Relaxed structures: Ni2AsBr

Hydrostatic pressure was applied to Ni2AsBr. The atoms and the lattice relaxed at each pressure.

Ni2AsBr (P-6m2), at 5 GPa, relaxed in PBEsol (VASP):
{"group": "P-6m2", "cell": {"a": 3.523, "c": 5.573}, "sites": [["As", "1b", 0, 0, 0.5], ["Br", "1c", "1/3", "2/3", 0], ["Ni", "2i", "2/3", "1/3", 0.2832]]}

Ni2AsBr (P-6m2), at 10 GPa, relaxed in PBEsol (VASP):
{"group": "P-6m2", "cell": {"a": 3.515, "c": 5.373}, "sites": [["As", "1b", 0, 0, 0.5], ["Br", "1c", "1/3", "2/3", 0], ["Ni", "2i", "2/3", "1/3", 0.2761]]}

Ni2AsBr (P-6m2), at 15 GPa, relaxed in PBEsol (VASP):
{"group": "P-6m2", "cell": {"a": 3.506, "c": 5.223}, "sites": [["As", "1b", 0, 0, 0.5], ["Br", "1c", "1/3", "2/3", 0], ["Ni", "2i", "2/3", "1/3", 0.2709]]}
